Relaxed structures: Ir2ZnSi2

Films of Ir2ZnSi2 with (0001) faces were cut to different thicknesses. Each has the bulk's composition, and bare surfaces. Indices refer to the conventional cell of the ordered crystal (P-3m1). The in-plane lattice was held at the bulk's, and all atoms relaxed.

The (0001) surface of Ir2ZnSi2 (P-3m1), 5.5 Å film, relaxed in PBE (VASP):
5
Lattice="4.0013 0 0 -2.0006 3.4652 0 0 0 16.9197" pbc="T T F"
Si 0 2.31 6.794
Ir 2.001 1.155 7.45
Zn 0 0 8.46
Ir 0 2.31 9.469
Si 2.001 1.155 10.125

The (0001) surface of Ir2ZnSi2 (P-3m1), 11.0 Å film, relaxed in PBE (VASP):
10
Lattice="4.0013 0 0 -2.0006 3.4652 0 0 0 22.4143" pbc="T T F"
Si 0 2.31 6.713
Ir 2.001 1.155 7.384
Zn 0 0 8.487
Ir 0 2.31 9.595
Si 2.001 1.155 10.422
Si 0 2.31 11.993
Ir 2.001 1.155 12.82
Zn 0 0 13.927
Ir 0 2.31 15.031
Si 2.001 1.155 15.701

The (0001) surface of Ir2ZnSi2 (P-3m1), 16.5 Å film, relaxed in PBE (VASP):
15
Lattice="4.0013 0 0 -2.0006 3.4652 0 0 0 27.9089" pbc="T T F"
Si 0 2.31 6.736
Ir 2.001 1.155 7.406
Zn 0 0 8.489
Ir 0 2.31 9.605
Si 2.001 1.155 10.406
Si 0 2.31 11.989
Ir 2.001 1.155 12.801
Zn 0 0 13.954
Ir 0 2.31 15.108
Si 2.001 1.155 15.92
Si 0 2.31 17.503
Ir 2.001 1.155 18.304
Zn 0 0 19.42
Ir 0 2.31 20.503
Si 2.001 1.155 21.173
